Computed properties of Zr3PtAl3Si2 (P-62m)

The starting structure is a calculated one from the Alexandria database (agm002248945).

Method
Structure relaxed by PBEsol in a DFT program. Relaxed separately: the hybrid HSE06, the hybrid HSE12s+SOC and the machine-learned potential PET-OMat-S.

Computing times, on virtual CPUs of a shared AMD EPYC server
Method | k-points | One run
PBEsol | 5×5×8 | 20 s on 1 CPU
r2SCAN | 5×5×8 | 26 s on 1 CPU
HSE06 | 5×5×8 | 43 s on 4 CPUs
HSE12s+SOC | 5×5×8 | 3.1 min on 12 CPUs
PET-OMat-S | n/a | under 1 s on 1 CPU
One run is the wall time to compute the 9-atom cell from scratch, at fixed geometry with those k-points, plus any analysis of its bands, orbitals and charges, which differs between methods.

HSE06 tends to make a metal's bands too wide and its moments too large, so a GGA is often nearer to measurement. HSE12s+SOC tends to make a metal's bands too wide and its moments too large, so a GGA is often nearer to measurement. HSE12s is a refit of the screened hybrid HSE06, with more exact exchange of half the range. The density of states is a broadened average over interpolated bands, and can be 20% or more from the value at the Fermi level itself.

Properties
Property | PBEsol | HSE06 | HSE12s+SOC | PET-OMat-S
Formation energy (eV/atom) | −0.847 | −0.891 | n/a | −0.815
Volume per atom (Å³) | 16.76 | 16.89 | 16.86 | 17.21
Bulk modulus (GPa) | 140 | 148 | n/a | 136
Density of states at E_F (states/eV per atom) | 0.82 | 0.55 | 0.61 | n/a
Shear modulus (GPa) | 52 | 55 | n/a | 51
Debye temperature from elasticity (K) | 364 | 377 | n/a | 363
Highest phonon at Γ (cm⁻¹) | 364 | 374 | n/a | 346

It has no band gap in PBEsol, and the states at the Fermi level are mainly Zr d. It has none in HSE06 or HSE12s+SOC either.

Stability
At 0 K, PBEsol finds no imaginary vibration in a supercell of 108 atoms, though r2SCAN in a DFT program finds an imaginary vibration in a supercell of 108 atoms, which may only come from too few k-points.

Structure
The crystal is hexagonal (P-62m). Its primitive cell in extended XYZ format, in Å:
9
Lattice="6.7001 0 0 -3.3501 5.8025 0 0 0 3.8796" pbc="T T T"
Al 5.043 0 1.94
Al 0.829 1.435 1.94
Al -2.521 4.367 1.94
Si 0 3.868 1.94
Si 3.35 1.934 1.94
Zr 2.808 0 0
Zr 1.946 3.371 0
Zr -1.404 2.431 0
Pt 0 0 0